Relaxed structures from a DFT study of Zr on Al's site in AlF3 (R-3c)

They can include metastable forms and reference structures, such as a clean host or a free molecule. Learned potentials proposed many of the starting structures, and made any amorphous part.

A periodic cell (Al15F48Zr, charge +1), relaxed in r2SCAN:
64
Lattice="-4.884 -8.4593 0 -9.768 0 0 -4.884 -2.8198 -8.323" pbc="T T T"
F -14.256 -9.892 -7.275
F -11.143 -8.166 -7.335
F -16.07 -8.091 -7.277
F -13.604 -7.419 -7.275
F -6.888 -5.587 -7.335
F -11.246 -3.189 -7.329
F -9.15 -9.767 -7.175
F -8.738 -7.33 -7.235
F -11.727 -5.69 -7.236
F -13.628 -4.114 -7.178
F -8.813 -3.922 -7.236
F -6.501 -3.063 -7.183
Al -14.643 -8.467 -6.245
Al -9.762 -8.37 -6.177
Al -12.113 -4.285 -6.175
Al -7.402 -4.289 -6.177
F -5.869 -4.578 -5.257
F -12.629 -2.814 -5.253
F -15.685 -9.507 -5.213
F -10.775 -9.548 -5.248
F -13.223 -8.846 -5.209
F -15.027 -7.046 -5.212
F -10.296 -7.007 -5.195
F -8.313 -5.434 -5.196
F -10.666 -4.501 -5.194
F -8.359 -8.73 -5.109
F -13.13 -5.319 -5.112
F -7.787 -2.892 -5.112
Al -14.644 -5.647 -4.166
Al -9.759 -5.648 -4.165
Al -12.201 -1.418 -4.164
Al -7.318 -1.417 -4.165
F -11.731 -8.402 -3.219
F -6.389 -5.976 -3.22
F -11.16 -2.564 -3.219
F -6.888 -8.482 -3.076
F -8.849 -6.793 -3.135
F -13.648 -6.715 -3.078
F -11.206 -5.862 -3.133
F -9.222 -4.288 -3.135
F -4.491 -4.248 -3.122
F -6.296 -2.449 -3.121
F -3.836 -1.788 -3.119
F -8.745 -1.747 -3.083
Al -12.12 -7.006 -2.153
Al -7.401 -7.011 -2.153
Al -9.756 -2.925 -2.154
Al -4.876 -2.829 -2.086
F -5.889 -7.181 -1.152
F -10.367 -1.53 -1.153
F -13.021 -8.231 -1.149
F -10.708 -7.373 -1.094
F -7.792 -5.605 -1.097
F -10.779 -3.965 -1.095
F -5.914 -3.878 -1.056
F -3.449 -3.204 -1.055
F -5.265 -1.404 -1.054
F -8.276 -8.106 -1.002
F -12.631 -5.707 -0.996
F -8.375 -3.129 -0.996
Zr -14.645 -8.461 -0.009
Al -12.201 -4.237 -0.004
Al -7.317 -4.238 -0.004
Al -4.876 -0.008 -0.004

A periodic cell (Al15F48Zr, charge -1), relaxed in r2SCAN:
64
Lattice="-4.884 -8.4593 0 -9.768 0 0 -4.884 -2.8198 -8.323" pbc="T T T"
Zr -9.519 -10.887 -8.038
F -17.592 -10.121 -7.43
F -14.281 -9.878 -7.289
F -16.099 -8.071 -7.278
F -13.736 -7.358 -7.31
F -8.796 -7.363 -7.333
F -11.806 -5.665 -7.271
F -6.922 -5.631 -7.296
F -8.759 -3.918 -7.289
F -11.108 -3.339 -7.267
F -11.396 -8.051 -7.206
F -6.432 -3.097 -7.175
F -13.675 -4.083 -7.058
Al -9.842 -8.591 -6.359
Al -14.692 -8.457 -6.254
Al -12.157 -4.298 -6.175
Al -7.352 -4.249 -6.225
F -15.685 -9.518 -5.199
F -13.261 -8.826 -5.229
F -8.374 -8.817 -5.18
F -10.177 -7.082 -5.225
F -15.085 -7.048 -5.202
F -8.3 -5.356 -5.188
F -10.709 -4.595 -5.2
F -5.876 -4.57 -5.221
F -10.825 -9.596 -5.133
F -13.146 -5.369 -5.104
F -12.594 -2.891 -5.138
F -7.824 -2.882 -5.129
Al -7.36 -9.863 -4.174
Al -9.745 -5.685 -4.184
Al -4.895 -5.645 -4.17
Al -7.369 -1.425 -4.155
F -11.737 -8.416 -3.242
F -11.198 -5.952 -3.167
F -6.383 -5.949 -3.192
F -6.932 -8.453 -3.118
F -13.661 -6.693 -3.138
F -8.798 -6.745 -3.108
F -9.364 -4.235 -3.117
F -4.509 -4.234 -3.122
F -11.227 -2.481 -3.141
F -6.374 -2.49 -3.07
F -3.903 -1.768 -3.124
F -8.792 -1.73 -3.119
Al -12.16 -7.039 -2.166
Al -7.351 -7.024 -2.103
Al -9.82 -2.781 -2.059
Al -4.914 -2.83 -2.08
F -13.151 -8.214 -1.355
F -10.753 -7.407 -1.082
F -5.889 -7.193 -1.141
F -12.631 -5.64 -1.111
F -7.818 -5.601 -1.083
F -10.802 -3.919 -1.052
F -3.466 -3.167 -1.071
F -5.296 -1.406 -1.066
F -8.315 -8.102 -1.016
F -5.919 -3.895 -1.02
F -8.359 -3.128 -1.048
F -10.286 -1.433 -1.046
Al -7.393 -4.213 -0.005
Al -2.472 -4.237 -0.009
Al -4.883 -0.017 -0.004

A periodic cell (Al15F48Zr, charge -3), relaxed in r2SCAN:
64
Lattice="-4.884 -8.4593 0 -9.768 0 0 -4.884 -2.8198 -8.323" pbc="T T T"
Al -17.04 -7.139 -8.32
Al -12.13 -7.09 -8.314
F -11.88 -10.421 -7.641
F -14.274 -9.904 -7.259
F -16.063 -8.254 -7.262
F -8.739 -7.51 -7.336
F -13.604 -7.423 -7.3
F -8.765 -3.922 -7.287
F -11.161 -3.214 -7.294
F -9.312 -9.941 -7.193
F -11.149 -8.071 -7.215
F -11.683 -5.694 -7.246
F -13.561 -4.074 -7.197
F -6.938 -5.91 -7.126
Al -7.084 -4.153 -6.388
Al -14.6 -8.498 -6.244
Al -9.711 -8.526 -6.247
Al -12.152 -4.27 -6.234
F -15.594 -9.553 -5.173
F -13.144 -8.801 -5.232
F -8.269 -8.836 -5.193
F -14.997 -7.083 -5.215
F -10.059 -7.025 -5.227
F -8.276 -5.18 -5.203
F -10.738 -4.552 -5.187
F -12.577 -2.843 -5.203
F -7.651 -2.818 -5.207
F -10.692 -9.505 -5.119
F -13.104 -5.37 -5.137
F -5.776 -4.576 -5.074
Al -9.678 -5.553 -4.161
Al -7.263 -1.455 -4.172
Al -14.585 -5.677 -4.141
Al -12.149 -1.445 -4.133
F -6.913 -8.416 -3.214
F -8.684 -6.653 -3.205
F -6.323 -5.944 -3.214
F -8.679 -1.769 -3.202
F -11.706 -8.5 -3.135
F -13.595 -6.778 -3.145
F -11.141 -6.058 -3.134
F -4.353 -4.294 -3.068
F -9.356 -4.196 -3.06
F -11.174 -2.514 -3.139
F -6.229 -2.528 -3.105
F -3.837 -1.801 -3.129
Al -12.189 -7.134 -2.055
Al -7.309 -7.02 -2.121
Al -4.81 -2.87 -2.058
Al -9.727 -2.591 -1.844
F -5.767 -7.22 -1.347
F -8.552 -7.95 -1.248
F -13.123 -8.193 -1.051
F -12.611 -5.69 -1.073
F -7.704 -5.624 -1.066
F -8.11 -3.226 -1.089
F -10.794 -7.408 -0.98
F -10.729 -4.021 -0.992
F -5.778 -3.964 -1.011
F -3.428 -3.272 -1.021
F -5.249 -1.452 -1.046
F -2.125 -1.185 -0.937
Zr -0.514 -0.396 -0.013
Al -4.812 -0.024 -0.002

A periodic cell (Al15F48Zr, atomic moments summing to 0.8 μB), relaxed in r2SCAN:
64
Lattice="-4.884 -8.4593 0 -9.768 0 0 -4.884 -2.8198 -8.323" pbc="T T T"
F -14.256 -9.888 -7.272
F -11.155 -8.164 -7.324
F -16.071 -8.086 -7.272
F -13.609 -7.411 -7.271
F -6.89 -5.583 -7.339
F -11.236 -3.189 -7.321
F -8.737 -7.313 -7.23
F -11.691 -5.713 -7.228
F -8.834 -3.931 -7.237
F -9.14 -9.751 -7.114
F -13.622 -4.217 -7.138
F -6.568 -2.996 -7.133
Al -14.643 -8.464 -6.247
Al -9.755 -8.39 -6.184
Al -12.149 -4.289 -6.194
Al -7.382 -4.253 -6.197
F -5.86 -4.573 -5.257
F -12.637 -2.807 -5.251
F -15.686 -9.502 -5.216
F -10.779 -9.546 -5.229
F -13.225 -8.846 -5.217
F -15.023 -7.047 -5.214
F -10.275 -7.014 -5.197
F -8.319 -5.398 -5.206
F -10.696 -4.518 -5.193
F -8.355 -8.707 -5.077
F -13.105 -5.335 -5.059
F -7.81 -2.901 -5.072
Al -14.645 -5.646 -4.164
Al -9.762 -5.647 -4.164
Al -12.204 -1.417 -4.164
Al -7.32 -1.417 -4.164
F -11.715 -8.393 -3.255
F -6.418 -5.958 -3.27
F -11.167 -2.586 -3.251
F -6.886 -8.487 -3.077
F -8.828 -6.776 -3.134
F -13.663 -6.719 -3.072
F -11.204 -5.895 -3.122
F -9.248 -4.28 -3.131
F -4.499 -4.246 -3.113
F -6.298 -2.448 -3.111
F -3.837 -1.791 -3.112
F -8.744 -1.747 -3.098
Al -12.142 -7.04 -2.131
Al -7.373 -7.005 -2.135
Al -9.768 -2.904 -2.144
Al -4.88 -2.829 -2.081
F -12.958 -8.294 -1.194
F -5.899 -7.078 -1.193
F -10.381 -1.543 -1.214
F -10.69 -7.363 -1.091
F -7.83 -5.581 -1.099
F -10.786 -3.98 -1.098
F -5.913 -3.883 -1.057
F -3.452 -3.206 -1.056
F -5.268 -1.406 -1.056
F -8.287 -8.105 -1.007
F -12.633 -5.708 -0.989
F -8.367 -3.131 -1.004
Al -12.203 -4.236 -0.002
Al -7.319 -4.237 -0.002
Zr -9.762 -0.007 -0.001
Al -4.878 -0.007 -0.003

A periodic cell (Al37F114Zr, charge +1), relaxed in r2SCAN:
152
Lattice="0 0 -12.4844 7.326 9.8692 4.1615 12.21 -1.4099 -4.1615" pbc="T T T"
F 12.782 0.107 -15.501
Al 12.207 1.516 -14.48
F 6.322 0.324 -13.525
F 11.191 0.346 -13.543
F 8.755 1.049 -13.529
F 11.732 2.877 -13.486
F 13.626 1.13 -13.45
Al 4.888 0.001 -12.486
Al 9.757 0 -12.467
Al 12.21 4.271 -12.448
F 3.417 -0.357 -11.461
F 10.193 1.418 -11.451
F 8.333 3.132 -11.462
F 5.89 3.883 -11.464
F 10.785 -1.057 -11.443
F 8.33 -0.332 -11.423
F 5.282 1.405 -11.442
F 3.434 3.154 -11.444
F 13.219 3.174 -11.435
F 10.771 3.924 -11.422
F 15.663 3.906 -11.44
F 12.647 5.664 -11.423
F 15.619 7.363 -11.407
F 17.938 8.196 -11.341
Al 4.869 2.831 -10.414
Al 9.762 2.826 -10.408
Al 14.655 2.828 -10.398
Al 12.213 7.068 -10.393
Al 17.004 6.993 -10.319
F 2.03 0.006 -9.382
F 6.871 0.01 -9.385
F 11.803 0.002 -9.363
F 3.857 1.763 -9.368
F 8.745 1.755 -9.371
F 13.651 1.752 -9.354
F 6.301 2.504 -9.382
F 11.205 2.491 -9.383
F 4.447 4.232 -9.364
F 9.332 4.238 -9.366
F 6.316 5.93 -9.399
F 11.185 5.997 -9.365
F 11.775 8.472 -9.362
F 14.206 4.218 -9.343
F 16.062 5.902 -9.324
F 8.724 6.732 -9.345
F 13.634 6.71 -9.341
F 16.629 8.416 -9.289
Al 7.289 1.43 -8.358
Al 2.449 1.42 -8.305
Al 12.204 1.421 -8.339
Al 4.884 5.635 -8.324
Al 9.772 5.637 -8.321
Al 14.616 5.618 -8.287
F 10.716 1.088 -7.36
F 3.459 0.332 -7.29
F 8.257 0.319 -7.321
F 13.221 0.352 -7.264
F 1.02 1.058 -7.28
F 5.873 1.085 -7.301
F 2.876 2.821 -7.262
F 7.745 2.825 -7.303
F 12.612 2.811 -7.275
F 15.636 4.545 -7.26
F 5.903 4.591 -7.28
F 10.768 4.556 -7.281
F 8.342 5.317 -7.284
F 13.192 5.298 -7.262
F 15.062 7.039 -7.272
F 5.308 7.089 -7.299
F 13.205 8.79 -7.279
F 10.233 7.024 -7.246
F 8.353 8.621 -7.18
Al 9.674 0.052 -6.328
Al 7.344 4.237 -6.252
Al 0 -0.001 -6.241
Al 4.893 0.001 -6.246
Al 12.192 4.222 -6.231
Al 9.861 8.41 -6.158
Al 14.644 8.456 -6.237
F 11.184 -0.15 -5.31
F 6.332 -0.332 -5.204
F 4.475 1.419 -5.21
F 9.3 1.436 -5.239
F 14.229 1.37 -5.185
F 11.195 3.141 -5.2
F 6.346 3.16 -5.22
F 3.9 3.913 -5.222
F 8.769 3.903 -5.202
F 13.634 3.868 -5.203
F 6.924 5.647 -5.207
F 11.791 5.632 -5.18
F 16.661 5.638 -5.221
F 13.663 7.373 -5.182
F 18.517 7.401 -5.201
F 6.316 8.108 -5.221
F 11.277 8.139 -5.164
F 16.078 8.126 -5.193
F 8.816 7.374 -5.128
Zr 12.208 -1.404 -4.17
Al 4.922 2.84 -4.196
Al 9.764 2.822 -4.162
Al 14.652 2.824 -4.16
Al 17.088 7.039 -4.177
Al 7.332 7.038 -4.144
Al 12.246 7.028 -4.126
F 2.909 0.043 -3.196
F 3.475 2.558 -3.16
F 7.762 -0.014 -3.121
F 5.902 1.748 -3.141
F 10.811 1.727 -3.138
F 8.351 2.462 -3.118
F 13.22 2.531 -3.085
F 5.332 4.24 -3.138
F 10.204 4.22 -3.116
F 15.089 4.227 -3.119
F 8.332 5.968 -3.101
F 13.235 5.955 -3.101
F 5.885 6.707 -3.128
F 10.792 6.704 -3.112
F 15.679 6.697 -3.115
F 12.665 8.448 -3.099
F 7.733 8.457 -3.119
F 17.506 8.454 -3.101
Al 2.533 1.466 -2.166
Al 7.324 1.39 -2.09
Al 4.882 5.631 -2.085
Al 9.774 5.633 -2.075
Al 14.667 5.628 -2.07
F 1.6 0.263 -1.148
F 3.919 1.095 -1.077
F 6.89 2.794 -1.059
F 8.766 4.535 -1.061
F 11.208 8.789 -1.06
F 3.874 4.552 -1.043
F 13.646 4.576 -1.019
F 6.318 5.285 -1.048
F 11.204 5.326 -1.021
F 16.102 5.304 -1.039
F 9.344 7.04 -1.032
F 14.254 7.054 -1.042
F 16.12 8.818 -1.023
F 8.752 9.516 -1.039
Al 7.326 4.187 -0.034
Al 9.781 8.458 -0.016
Al 14.649 8.457 0.002
F 7.804 5.582 1.003
F 5.91 7.328 0.966
F 10.782 7.409 1.046
F 13.216 8.134 1.042
F 8.346 8.113 1.059
Al 7.329 6.944 1.997
F 6.754 8.355 3.014

A periodic cell (Al37F114Zr, charge -1), relaxed in r2SCAN:
152
Lattice="0 0 -12.4844 7.326 9.8692 4.1615 12.21 -1.4099 -4.1615" pbc="T T T"
Zr 12.482 -1.023 -16.347
Al 12.151 1.265 -14.68
F 11.822 2.783 -13.56
F 6.312 0.352 -13.52
F 13.622 1.043 -13.505
F 8.725 1.067 -13.506
F 11.153 0.347 -13.398
Al 4.88 -0.027 -12.49
Al 12.209 4.172 -12.529
Al 9.734 -0.01 -12.447
F 1.969 1.142 -11.607
F 13.227 3.158 -11.45
F 10.77 3.866 -11.475
F 15.66 3.902 -11.458
F 12.608 5.61 -11.464
F 10.741 -1.092 -11.392
F 8.318 -0.329 -11.4
F 5.263 1.391 -11.444
F 10.141 1.4 -11.397
F 8.323 3.177 -11.427
F 5.901 3.888 -11.426
F 15.64 7.385 -11.415
F 18.019 8.156 -11.308
Al 12.201 -1.405 -10.398
Al 4.863 2.818 -10.408
Al 9.76 2.83 -10.408
Al 14.662 2.822 -10.427
Al 12.219 7.024 -10.429
Al 17.065 7.039 -10.351
F 6.89 -0.014 -9.352
F 11.785 0.019 -9.381
F 3.872 1.749 -9.364
F 13.641 1.773 -9.393
F 6.304 2.466 -9.377
F 11.208 2.515 -9.389
F 9.347 4.243 -9.376
F 14.234 4.217 -9.362
F 11.205 5.976 -9.363
F 13.647 6.681 -9.378
F 11.825 8.441 -9.397
F 2.077 -0.087 -9.285
F 8.747 1.77 -9.35
F 4.475 4.229 -9.347
F 16.078 5.941 -9.337
F 6.333 5.963 -9.347
F 8.782 6.733 -9.341
F 16.601 8.418 -9.272
Al 12.205 1.435 -8.355
Al 2.427 1.408 -8.341
Al 7.312 1.413 -8.332
Al 9.772 5.635 -8.321
Al 14.638 5.622 -8.311
Al 4.898 5.652 -8.322
F 13.27 0.397 -7.378
F 10.737 1.112 -7.358
F 8.31 0.34 -7.292
F 3.47 0.36 -7.273
F 1.012 1.053 -7.272
F 5.895 1.075 -7.282
F 2.873 2.816 -7.285
F 7.731 2.83 -7.296
F 12.622 2.829 -7.293
F 10.766 4.53 -7.289
F 5.881 4.573 -7.265
F 15.646 4.557 -7.269
F 8.319 5.3 -7.307
F 13.196 5.3 -7.286
F 5.286 7.05 -7.254
F 15.072 7.027 -7.268
F 13.271 8.782 -7.307
F 10.895 9.298 -7.251
F 10.234 6.943 -7.194
F 8.34 8.574 -7.064
Al 9.752 0.054 -6.265
Al 7.325 4.246 -6.256
Al 4.892 -0.001 -6.244
Al 12.194 4.218 -6.234
Al 14.653 8.443 -6.226
Al 9.834 8.361 -6.147
F 11.207 -0.136 -5.283
F 14.255 1.422 -5.281
F 6.324 -0.338 -5.198
F 4.492 1.419 -5.205
F 9.276 1.47 -5.241
F 6.343 3.161 -5.209
F 11.179 3.159 -5.193
F 3.901 3.903 -5.233
F 8.757 3.935 -5.229
F 13.645 3.893 -5.227
F 6.904 5.642 -5.194
F 11.797 5.625 -5.178
F 16.672 5.652 -5.2
F 13.663 7.361 -5.182
F 18.534 7.399 -5.174
F 6.315 8.098 -5.169
F 16.086 8.117 -5.191
F 8.84 7.294 -5.064
F 11.264 8.091 -5.136
Al 4.917 2.844 -4.185
Al 14.632 2.807 -4.169
Al 9.715 2.854 -4.163
Al 7.326 7.037 -4.13
Al 12.241 7.021 -4.117
Al 17.103 7.058 -4.142
F 2.986 0.062 -3.266
F 13.21 2.498 -3.159
F 3.486 2.554 -3.161
F 10.136 4.292 -3.16
F 7.733 0.017 -3.114
F 5.874 1.762 -3.11
F 8.241 2.539 -3.147
F 15.076 4.247 -3.144
F 5.329 4.255 -3.136
F 13.229 5.961 -3.091
F 5.874 6.717 -3.111
F 10.79 6.714 -3.09
F 15.664 6.716 -3.118
F 7.73 8.454 -3.1
F 12.674 8.45 -3.104
F 17.499 8.486 -3.116
F 10.603 1.865 -3.035
F 8.286 5.972 -3.046
Al 2.515 1.441 -2.185
Al 7.314 1.433 -2.071
Al 4.877 5.644 -2.07
Al 9.759 5.644 -2.063
Al 14.675 5.629 -2.074
F 1.481 0.282 -1.398
F 3.892 1.04 -1.08
F 11.202 5.273 -1.059
F 11.21 8.768 -1.085
F 6.898 2.841 -1.021
F 3.87 4.576 -1.049
F 8.76 4.578 -1.006
F 13.666 4.574 -1.031
F 6.309 5.311 -1.027
F 16.108 5.3 -1.049
F 9.355 7.05 -1.026
F 14.269 7.056 -1.045
F 16.106 8.841 -1.02
F 8.756 9.527 -1.046
Al 7.321 4.259 0.027
Al 9.784 8.474 -0.011
Al 14.672 8.467 0.006
F 3.487 3.226 1.028
F 5.897 7.386 1.031
F 10.79 7.401 1.029
F 8.367 8.131 1.04
F 13.228 8.097 1.019
F 7.739 5.671 1.067
Al 7.321 7.114 2.127
F 6.835 8.457 3.127

A periodic cell (Al37F114Zr, charge -2, atomic moments summing to 0.7 μB), relaxed in r2SCAN:
152
Lattice="0 0 -12.4844 7.326 9.8692 4.1615 12.21 -1.4099 -4.1615" pbc="T T T"
Zr 12.483 -0.971 -16.333
Al 12.17 1.201 -14.686
F 11.822 2.784 -13.557
F 6.328 0.338 -13.514
F 8.713 1.075 -13.501
F 13.675 1.118 -13.464
F 11.148 0.39 -13.327
Al 4.872 -0.017 -12.497
Al 12.206 4.159 -12.54
Al 9.725 -0.004 -12.445
F 2.063 1.224 -11.702
F 10.772 3.87 -11.466
F 15.657 3.888 -11.459
F 12.601 5.61 -11.475
F 10.716 -1.101 -11.378
F 8.305 -0.328 -11.404
F 5.269 1.395 -11.444
F 10.111 1.394 -11.362
F 8.327 3.185 -11.422
F 13.226 3.156 -11.442
F 5.91 3.894 -11.418
F 15.594 7.368 -11.409
F 17.935 8.15 -11.402
Al 12.194 -1.402 -10.412
Al 4.861 2.82 -10.41
Al 9.765 2.833 -10.396
Al 14.658 2.808 -10.422
Al 12.21 7.027 -10.435
Al 17.069 7.061 -10.383
F 6.881 -0.011 -9.357
F 11.79 0.012 -9.377
F 3.891 1.752 -9.355
F 13.645 1.761 -9.368
F 6.307 2.473 -9.378
F 11.22 2.509 -9.384
F 9.348 4.241 -9.365
F 14.235 4.215 -9.366
F 6.329 5.964 -9.353
F 11.203 5.971 -9.372
F 8.785 6.723 -9.353
F 13.642 6.684 -9.389
F 11.824 8.447 -9.406
F 2.105 -0.081 -9.299
F 8.742 1.778 -9.337
F 4.476 4.228 -9.345
F 16.078 5.959 -9.348
F 16.604 8.428 -9.282
Al 2.422 1.412 -8.358
Al 7.304 1.415 -8.331
Al 12.204 1.414 -8.333
Al 9.773 5.642 -8.317
Al 14.637 5.626 -8.324
Al 4.894 5.654 -8.326
F 10.704 1.125 -7.382
F 8.295 0.337 -7.294
F 3.46 0.356 -7.278
F 13.237 0.354 -7.328
F 1.005 1.051 -7.286
F 5.884 1.078 -7.288
F 2.888 2.795 -7.252
F 7.722 2.829 -7.288
F 12.621 2.81 -7.281
F 10.767 4.516 -7.297
F 5.882 4.575 -7.269
F 15.647 4.562 -7.28
F 8.319 5.301 -7.303
F 13.192 5.29 -7.3
F 5.273 7.042 -7.26
F 15.065 7.029 -7.275
F 13.264 8.782 -7.312
F 10.903 9.298 -7.262
F 10.273 6.925 -7.191
F 8.367 8.492 -7.109
Al 4.881 -0.004 -6.253
Al 9.742 0.06 -6.258
Al 7.32 4.247 -6.252
Al 12.191 4.207 -6.234
Al 9.815 8.371 -6.177
Al 14.642 8.443 -6.233
F 11.163 -0.084 -5.309
F 14.262 1.433 -5.306
F 9.229 1.487 -5.251
F 6.31 -0.339 -5.204
F 4.488 1.418 -5.215
F 6.331 3.165 -5.203
F 11.168 3.156 -5.194
F 3.898 3.911 -5.222
F 8.748 3.941 -5.224
F 13.65 3.899 -5.244
F 6.897 5.646 -5.199
F 11.794 5.619 -5.184
F 16.669 5.66 -5.21
F 13.656 7.359 -5.19
F 18.534 7.399 -5.177
F 6.31 8.102 -5.192
F 11.254 8.085 -5.153
F 16.078 8.117 -5.201
F 8.847 7.294 -5.057
Al 4.899 2.834 -4.176
Al 9.706 2.845 -4.156
Al 14.62 2.801 -4.169
Al 7.323 7.049 -4.149
Al 12.228 7.022 -4.13
Al 17.101 7.062 -4.144
F 3.008 0.078 -3.322
F 3.459 2.535 -3.169
F 8.207 2.555 -3.151
F 10.121 4.306 -3.174
F 15.093 4.269 -3.166
F 7.725 0.017 -3.119
F 5.86 1.753 -3.105
F 13.223 2.57 -3.144
F 5.32 4.246 -3.13
F 13.222 5.966 -3.1
F 5.87 6.713 -3.122
F 10.786 6.72 -3.094
F 15.659 6.726 -3.121
F 7.717 8.458 -3.112
F 12.673 8.456 -3.123
F 17.483 8.492 -3.129
F 10.547 1.882 -2.997
F 8.273 5.982 -3.046
Al 2.513 1.4 -2.153
Al 7.31 1.432 -2.07
Al 4.873 5.646 -2.073
Al 9.754 5.646 -2.07
Al 14.67 5.627 -2.084
F 1.651 0.134 -1.372
F 3.969 1.077 -1.119
F 3.864 4.582 -1.055
F 11.195 5.277 -1.06
F 16.102 5.302 -1.052
F 14.253 7.055 -1.055
F 11.207 8.75 -1.105
F 8.752 9.52 -1.069
F 6.887 2.839 -1.014
F 8.754 4.577 -1.014
F 13.667 4.576 -1.035
F 6.305 5.311 -1.028
F 9.351 7.051 -1.033
F 16.079 8.837 -1.035
Al 7.322 4.26 0.027
Al 9.78 8.479 -0.017
Al 14.664 8.465 0.001
F 3.509 3.26 1.026
F 5.889 7.381 1.022
F 10.778 7.401 1.029
F 8.36 8.127 1.016
F 13.208 8.104 1.006
F 7.736 5.674 1.061
Al 7.323 7.124 2.124
F 6.84 8.453 3.102

A periodic cell (Al37F114Zr, atomic moments summing to 0.8 μB), relaxed in r2SCAN:
152
Lattice="0 0 -12.4844 7.326 9.8692 4.1615 12.21 -1.4099 -4.1615" pbc="T T T"
F 12.799 0.117 -15.412
Al 12.21 1.497 -14.482
F 6.328 0.325 -13.512
F 11.179 0.363 -13.507
F 8.75 1.046 -13.522
F 11.735 2.875 -13.492
F 13.63 1.166 -13.407
Zr 0.001 0 -12.482
Al 4.875 0.005 -12.483
Al 9.75 -0.001 -12.459
Al 12.208 4.267 -12.459
F 3.425 -0.365 -11.46
F 8.331 3.135 -11.454
F 5.893 3.882 -11.457
F 10.781 -1.052 -11.43
F 8.323 -0.309 -11.399
F 5.28 1.405 -11.43
F 10.185 1.419 -11.439
F 3.439 3.163 -11.437
F 13.227 3.179 -11.441
F 10.771 3.923 -11.431
F 15.671 3.905 -11.439
F 12.643 5.664 -11.434
F 15.588 7.353 -11.397
F 17.859 8.279 -11.271
Al 4.87 2.832 -10.405
Al 9.766 2.832 -10.405
Al 14.66 2.827 -10.399
Al 12.213 7.07 -10.401
Al 17.022 7.037 -10.332
F 2.04 0.005 -9.368
F 6.871 0.009 -9.371
F 11.809 0.001 -9.369
F 3.856 1.768 -9.362
F 8.747 1.764 -9.363
F 13.649 1.755 -9.358
F 6.302 2.499 -9.373
F 11.221 2.501 -9.402
F 4.451 4.232 -9.354
F 9.339 4.24 -9.365
F 14.211 4.224 -9.354
F 6.316 5.913 -9.409
F 11.19 5.996 -9.377
F 8.733 6.719 -9.356
F 13.638 6.71 -9.353
F 11.787 8.471 -9.365
F 16.072 5.92 -9.336
F 16.588 8.402 -9.226
Al 2.444 1.421 -8.309
Al 7.298 1.426 -8.344
Al 12.199 1.416 -8.337
Al 9.776 5.648 -8.323
Al 14.629 5.625 -8.302
Al 4.894 5.651 -8.323
F 10.679 1.112 -7.416
F 3.46 0.335 -7.288
F 8.268 0.32 -7.312
F 13.219 0.351 -7.279
F 1.019 1.056 -7.28
F 5.875 1.088 -7.295
F 7.741 2.826 -7.29
F 12.612 2.805 -7.277
F 10.776 4.543 -7.299
F 15.641 4.549 -7.273
F 5.906 4.603 -7.274
F 8.351 5.309 -7.281
F 13.201 5.291 -7.272
F 15.057 7.047 -7.278
F 5.301 7.104 -7.306
F 13.205 8.796 -7.276
F 2.887 2.815 -7.246
F 10.281 6.993 -7.233
F 8.36 8.502 -7.124
Al 9.704 0.06 -6.309
Al 0 0 -6.242
Al 4.895 -0.003 -6.25
Al 7.342 4.242 -6.245
Al 12.194 4.217 -6.24
Al 9.832 8.399 -6.176
Al 14.641 8.462 -6.235
F 11.176 -0.043 -5.362
F 9.255 1.466 -5.251
F 6.331 -0.337 -5.209
F 4.479 1.412 -5.207
F 14.235 1.356 -5.179
F 6.335 3.168 -5.213
F 11.185 3.151 -5.203
F 3.895 3.91 -5.212
F 8.76 3.916 -5.186
F 13.63 3.857 -5.211
F 11.795 5.634 -5.195
F 16.649 5.645 -5.238
F 6.924 5.654 -5.207
F 13.661 7.372 -5.19
F 18.517 7.404 -5.205
F 6.317 8.109 -5.205
F 11.268 8.139 -5.173
F 16.076 8.124 -5.197
F 8.857 7.347 -5.069
Al 4.908 2.834 -4.183
Al 9.76 2.811 -4.162
Al 14.642 2.808 -4.162
Al 17.092 7.039 -4.176
Al 7.337 7.044 -4.148
Al 12.237 7.033 -4.14
F 2.948 0.057 -3.258
F 7.749 -0.012 -3.119
F 5.899 1.75 -3.132
F 10.803 1.741 -3.129
F 3.465 2.539 -3.149
F 8.346 2.463 -3.108
F 13.22 2.547 -3.075
F 5.325 4.235 -3.131
F 10.197 4.219 -3.119
F 15.085 4.227 -3.131
F 8.315 5.958 -3.083
F 13.234 5.961 -3.112
F 5.887 6.704 -3.127
F 10.789 6.695 -3.122
F 15.68 6.691 -3.122
F 12.665 8.45 -3.114
F 7.727 8.458 -3.115
F 17.495 8.454 -3.117
Al 2.514 1.422 -2.152
Al 7.324 1.39 -2.083
Al 4.877 5.632 -2.086
Al 9.77 5.628 -2.079
Al 14.666 5.628 -2.08
F 1.676 0.181 -1.213
F 3.948 1.106 -1.087
F 6.893 2.796 -1.051
F 8.765 4.536 -1.053
F 14.256 7.054 -1.054
F 11.213 8.769 -1.085
F 8.755 9.511 -1.054
F 3.865 4.554 -1.045
F 13.643 4.577 -1.027
F 6.309 5.281 -1.044
F 11.205 5.325 -1.031
F 16.097 5.297 -1.047
F 9.351 7.04 -1.045
F 16.112 8.825 -1.025
Al 7.328 4.193 -0.026
Al 9.787 8.461 -0.026
Al 14.661 8.454 -0.002
F 5.906 7.294 0.922
F 7.802 5.584 1.007
F 10.786 7.413 1.038
F 8.357 8.096 1.022
F 13.209 8.134 1.027
Al 7.326 6.962 1.997
F 6.738 8.343 2.928
